Computed properties of RbAlSe2 (Ama2)

This crystal was derived from RbAlS2 (Immm; itself a constructed crystal) by relaxing it anew from a structure of space group Ama2, then replacing S by Se.

Structure relaxed by HSE06 in the program VASP. Also run on that structure: LAK (VASP). Relaxed separately: r2SCAN (VASP) and the machine-learned potential PET-MAD-S 1.6.

Computing times, on virtual CPUs of a shared Intel Xeon server
Method | k-points | One run
HSE06 (VASP) | 3×3×3 | 4.6 min on 4 CPUs
r2SCAN (VASP) | 4×4×4 | 4.1 min on 1 CPU
LAK (VASP) | 4×4×4 | 6.5 min on 1 CPU
N12-SX (VASP) | 2×2×2 | 2.5 min on 2 CPUs
PET-MAD-S 1.6 | n/a | under 1 s on 1 CPU
One run is the wall time to compute the 8-atom cell from scratch, at fixed geometry with those k-points, plus any analysis of its bands, orbitals and charges, which differs between methods. Semilocal runs correct the energies, forces and stresses of HSE06 (VASP) for a coarse k-mesh, and a single run's time leaves them out.

The HSE06 k-mesh is coarse, which can put its gap about 0.05 eV off.

The crystal is orthorhombic (Ama2). Its primitive cell in POSCAR format:
RbAlSe2
1.0
6.0932 0 0
0 6.4548 3.7208
0 -6.4548 3.7208
Al Se Rb
2 4 2
Direct
0 0.3937 0.3937
0.5 0.3937 0.3937
0.25 0.6615 0.4468
0.75 0.4468 0.6615
0.25 0.114 0.3084
0.75 0.3084 0.114
0.25 0.188 0.8264
0.75 0.8264 0.188

Rb has 8 Se at 3.50 to 4.18 Å; Al has 4 Se at 2.38 to 2.40 Å.

At 0 K, PET-MAD-S 1.6 finds almost no stiffness against one strain.

Method | Band gap (eV) | Formation energy (eV/atom) | Volume per atom (Å³) | Harmonic-mean electron mass (m_e)
HSE06 | 3.53 | −1.288 | 36.59 | n/a
r2SCAN | 3.15 | −1.328 | 35.55 | 0.319
PET-MAD-S 1.6 | n/a | −1.335 | 35.97 | n/a
LAK | 3.00 | n/a | n/a | n/a

In HSE06 the gap is indirect. AK13 in the program VASP disagrees on the harmonic-mean electron mass, giving 1.400 m_e.